Relaxed structures: NaAuH2O2

Hydrostatic pressure was applied to NaAuH2O2. The atoms and the lattice relaxed at each pressure.

NaAuH2O2 (Pm), unstable to distortion according to a learned potential, relaxed in PBEsol (GPAW) (doubtful):
{"group": "Pm", "cell": {"a": 3.154, "b": 3.599, "c": 5.858, "beta": 102.06}, "sites": [["Au", "1a", 0.1704, 0, 0.7868], ["H", "1a", 0.2699, 0, 0.3973], ["H", "1b", 0.6024, 0.5, 0.5948], ["Na", "1b", 0.8584, 0.5, 0.1812], ["O", "1a", 0.4386, 0, 0.2727], ["O", "1b", 0.6603, 0.5, 0.7672]]}

NaAuH2O2 (Pm), at 4 GPa, relaxed in PBEsol (GPAW):
{"group": "Pm", "cell": {"a": 3.273, "b": 3.426, "c": 5.528, "beta": 103.66}, "sites": [["Au", "1a", 0.1658, 0, 0.7869], ["H", "1a", 0.2942, 0, 0.4148], ["H", "1b", 0.5896, 0.5, 0.5762], ["Na", "1b", 0.8637, 0.5, 0.1891], ["O", "1a", 0.4325, 0, 0.2729], ["O", "1b", 0.6542, 0.5, 0.7602]]}

NaAuH2O2 (Pm), at 8 GPa, relaxed in PBEsol (GPAW):
{"group": "Pm", "cell": {"a": 3.577, "b": 3.073, "c": 5.322, "beta": 105.27}, "sites": [["Au", "1a", 0.8357, 0, 0.2161], ["H", "1a", 0.6855, 0, 0.5746], ["H", "1b", 0.4149, 0.5, 0.4358], ["Na", "1b", 0.1391, 0.5, 0.8012], ["O", "1a", 0.5804, 0, 0.7301], ["O", "1b", 0.3445, 0.5, 0.2422]]}

NaAuH2O2 (Pm), at 12 GPa, relaxed in PBEsol (GPAW) (doubtful: the cell's symmetry or starting geometry may have kept it from a lower structure):
{"group": "Pm", "cell": {"a": 3.037, "b": 3.533, "c": 5.29, "beta": 104.67}, "sites": [["Au", "1a", 0.1661, 0, 0.7935], ["H", "1a", 0.2723, 0, 0.4143], ["H", "1b", 0.5839, 0.5, 0.5641], ["Na", "1b", 0.8793, 0.5, 0.1912], ["O", "1a", 0.4532, 0, 0.2808], ["O", "1b", 0.6453, 0.5, 0.7561]]}
